InB4As5 (R3m)

This crystal was built from InB4Sb5 (R3m; itself made from InGa4Sb5 by substitution) by replacing Sb by As.

Method
Structure relaxed by rev-vdW-DF2 in the program VASP.

Computing times, on virtual CPUs of a shared server
Method | k-points | One run
rev-vdW-DF2 (VASP) | 11×11×11 | 2.7 min on 6 CPUs
LAK (VASP) | 11×11×11 | 6.1 min on 8 CPUs
One run is the wall time to compute the 10-atom cell from scratch, at fixed geometry with those k-points, plus any analysis of its bands, orbitals and charges, which differs between methods.

A machine-learned potential finds that this structure, once disturbed, distorts and gains at least 61 meV per atom. The density of states is a broadened average over interpolated bands, and can be 20% or more from the value at the Fermi level itself.

Structure
data_InB4As5
_symmetry_space_group_name_H-M 'R3m'
_symmetry_Int_Tables_number 160
_cell_length_a 3.344
_cell_length_b 3.344
_cell_length_c 51.883
_cell_angle_alpha 90
_cell_angle_beta 90
_cell_angle_gamma 120
loop_
_atom_site_label
_atom_site_fract_x
_atom_site_fract_y
_atom_site_fract_z
B1 0 0 0.9806
B2 0 0 0.5934
B3 0 0 0.2064
B4 0 0 0.8188
In1 0 0 0.383
As1 0 0 0.9407
As2 0 0 0.5534
As3 0 0 0.1662
As4 0 0 0.7792
As5 0 0 0.3283

Properties
Method | Formation energy (eV/atom) | Volume per atom (Å³) | Density of states at E_F (states/eV per atom)
rev-vdW-DF2 | 0.090 | 16.75 | 0.24

It has no band gap in rev-vdW-DF2.

Stability
In rev-vdW-DF2 it is unstable against its elements.